Relaxed structures: CsLiMoO4

In CsLiMoO4, every Mo atom was replaced by Cr or W. Each began in the structure of CsLiMoO4, and the atoms and the lattice relaxed within its symmetry.

CsLiMoO4 (F-43m), relaxed in PBE:
{"group": "F-43m", "cell": {"a": 8.521}, "sites": [["Cs", "4d", 0.25, 0.25, 0.75], ["Li", "4b", 0, 0, 0.5], ["Mo", "4c", 0.25, 0.25, 0.25], ["O", "16e", 0.1297, 0.1297, 0.3703]]}

CsLiWO4 (F-43m), unstable to distortion according to a learned potential, relaxed in PBE:
{"group": "F-43m", "cell": {"a": 8.552}, "sites": [["Cs", "4d", 0.25, 0.25, 0.75], ["Li", "4b", 0, 0, 0.5], ["O", "16e", 0.1292, 0.1292, 0.3708], ["W", "4c", 0.25, 0.25, 0.25]]}
